Relaxed structures: Ba2ZrSnO6

In Ba2ZrSnO6, every Zr atom was replaced by Ti or Hf. Each began in the structure of Ba2ZrSnO6, and the atoms and the lattice relaxed within its symmetry.

Ba2ZrSnO6 (Fm-3m), relaxed in PW91 (SIESTA):
{"group": "Fm-3m", "cell": {"a": 8.424}, "sites": [["Ba", "8c", 0.25, 0.25, 0.25], ["O", "24e", 0, 0, 0.2506], ["Sn", "4a", 0, 0, 0], ["Zr", "4b", 0, 0, 0.5]]}

Ba2TiSnO6 (Fm-3m), held on the lattice of Ba2ZrSnO6, relaxed in PBEsol (Quantum ESPRESSO):
{"group": "Fm-3m", "cell": {"a": 8.307}, "sites": [["Ba", "8c", 0.25, 0.25, 0.25], ["O", "24e", 0, 0, 0.2567], ["Sn", "4a", 0, 0, 0], ["Ti", "4b", 0, 0, 0.5]]}

Ba2TiSnO6 (Fm-3m), held on the lattice of Ba2ZrSnO6, relaxed in PBE (VASP):
{"group": "Fm-3m", "cell": {"a": 8.398}, "sites": [["Ba", "8c", 0.25, 0.25, 0.25], ["O", "24e", 0, 0, 0.2565], ["Sn", "4a", 0, 0, 0], ["Ti", "4b", 0, 0, 0.5]]}
